Relaxed structures: LuH3O3

In LuH3O3, one Lu atom in 4 was replaced by Ca, Sr or Zr. All runs used one cell of 28 atoms, in which the atoms and the lattice relaxed.

Ca substituting for Lu in LuH3O3 (P63), 1 in 4, spin-polarized, relaxed in PBEsol (VASP):
{"group": "P3", "cell": {"a": 6.171, "c": 6.873}, "sites": [["Ca", "1b", "1/3", "2/3", 0.4085], ["H", "3d", 0.1337, 0.2714, 0.6718], ["H", "3d", 0.1363, 0.2844, 0.186], ["H", "3d", 0.2818, 0.1464, 0.9317], ["H", "3d", 0.2833, 0.1688, 0.4219], ["Lu", "1b", "1/3", "2/3", 0.9067], ["Lu", "1c", "2/3", "1/3", 0.1576], ["Lu", "1c", "2/3", "1/3", 0.6583], ["O", "3d", 0.0757, 0.6904, 0.1392], ["O", "3d", 0.0767, 0.6864, 0.6624], ["O", "3d", 0.3878, 0.0922, 0.4008], ["O", "3d", 0.3977, 0.0848, 0.9022]]}

Zr substituting for Lu in LuH3O3 (P63), 1 in 4, spin-polarized, relaxed in PBEsol (VASP):
{"group": "P3", "cell": {"a": 6.143, "c": 6.803}, "sites": [["H", "3d", 0.1183, 0.8578, 0.6675], ["H", "3d", 0.1232, 0.8598, 0.1595], ["H", "3d", 0.2383, 0.0837, 0.912], ["H", "3d", 0.2598, 0.1102, 0.4143], ["Lu", "1b", "1/3", "2/3", 0.9135], ["Lu", "1c", "2/3", "1/3", 0.1626], ["Lu", "1c", "2/3", "1/3", 0.6648], ["O", "3d", 0.0914, 0.6868, 0.6488], ["O", "3d", 0.0918, 0.6875, 0.1785], ["O", "3d", 0.3989, 0.0807, 0.9141], ["O", "3d", 0.3998, 0.0766, 0.4134], ["Zr", "1b", "1/3", "2/3", 0.4137]]}
